Relaxed structures: IrBr3

In a sheet of IrBr3, every Ir atom was replaced by Al, Ti or Ru. Each began in the structure of IrBr3, and the atoms and the in-plane lattice relaxed within its symmetry.

A sheet of IrBr3, relaxed in PBEsol (our DFT code):
8
Lattice="6.3534 -0.0021 0 -3.1749 5.5033 0 0 0 15.7895" pbc="T T F"
Br -0.47 0.815 6.524
Br 2.53 2.75 6.524
Br -0.469 4.687 6.524
Ir 1.589 0.917 7.895
Ir 1.59 4.585 7.895
Br 3.648 0.814 9.266
Br 0.648 2.751 9.266
Br -2.705 4.688 9.266

A sheet of IrBr3, relaxed in r2SCAN (our DFT code):
8
Lattice="6.3971 -0.0021 0 -3.1967 5.5411 0 0 0 15.7895" pbc="T T F"
Br -0.472 0.819 6.503
Br 2.545 2.769 6.503
Br -0.471 4.722 6.503
Ir 1.6 0.923 7.895
Ir 1.601 4.616 7.895
Br 3.671 0.817 9.286
Br 0.655 2.77 9.286
Br -2.724 4.723 9.286

A sheet of IrBr3, relaxed in PBE (SIESTA):
8
Lattice="6.4441 -0.0022 0 -3.2202 5.5818 0 0 0 15.7895" pbc="T T F"
Br -0.48 0.831 6.487
Br 2.572 2.79 6.487
Br -0.478 4.75 6.487
Ir 1.611 0.93 7.895
Ir 1.613 4.65 7.895
Br 3.702 0.83 9.302
Br 0.652 2.79 9.302
Br -2.741 4.751 9.302

A sheet of AlBr3, relaxed in PBEsol (our DFT code):
8
Lattice="6.3299 -0.0021 0 -3.1631 5.4829 0 0 0 15.6281" pbc="T T F"
Br -0.455 0.789 6.375
Br 2.494 2.74 6.375
Br -0.454 4.693 6.375
Al 1.583 0.913 7.814
Al 1.584 4.568 7.814
Br 3.62 0.787 9.253
Br 0.673 2.741 9.253
Br -2.708 4.694 9.253

A sheet of TiBr3, spin-polarized, relaxed in PBEsol (our DFT code):
8
Lattice="6.2666 -0.0021 0 -3.1315 5.428 0 0 0 15.7788" pbc="T T F"
Br -0.5 0.867 6.395
Br 2.568 2.713 6.395
Br -0.499 4.561 6.395
Ti 1.567 0.904 7.889
Ti 1.568 4.522 7.889
Br 3.634 0.865 9.383
Br 0.567 2.713 9.383
Br -2.632 4.561 9.383

A sheet of RuBr3, spin-polarized, relaxed in PBEsol (our DFT code):
8
Lattice="6.2605 -0.0021 0 -3.1285 5.4228 0 0 0 15.79" pbc="T T F"
Br -0.468 0.811 6.484
Br 2.502 2.71 6.484
Br -0.466 4.612 6.484
Ru 1.565 0.903 7.895
Ru 1.567 4.518 7.895
Br 3.598 0.809 9.306
Br 0.63 2.711 9.306
Br -2.661 4.612 9.306

A sheet of RuBr3, spin-polarized, relaxed in r2SCAN (our DFT code):
8
Lattice="6.3338 -0.0021 0 -3.1651 5.4863 0 0 0 15.79" pbc="T T F"
Br -0.474 0.821 6.47
Br 2.532 2.742 6.47
Br -0.472 4.665 6.47
Ru 1.584 0.914 7.895
Ru 1.585 4.571 7.895
Br 3.641 0.82 9.32
Br 0.637 2.742 9.32
Br -2.691 4.665 9.32

A sheet of RuBr3, spin-polarized, relaxed in PBE (SIESTA):
8
Lattice="6.3919 -0.0021 0 -3.1941 5.5366 0 0 0 15.79" pbc="T T F"
Br -0.475 0.824 6.455
Br 2.55 2.767 6.455
Br -0.474 4.712 6.455
Ru 1.598 0.922 7.895
Ru 1.6 4.612 7.895
Br 3.672 0.822 9.335
Br 0.648 2.768 9.335
Br -2.719 4.713 9.335

A sheet of AlBr3, held on the lattice of IrBr3, relaxed in PBEsol (our DFT code):
8
Lattice="6.3535 -0.0021 0 -3.1749 5.5034 0 0 0 15.7895" pbc="T T F"
Br -0.453 0.785 6.457
Br 2.496 2.75 6.457
Br -0.452 4.717 6.457
Al 1.589 0.917 7.895
Al 1.59 4.585 7.895
Br 3.63 0.784 9.332
Br 0.683 2.751 9.332
Br -2.722 4.718 9.332
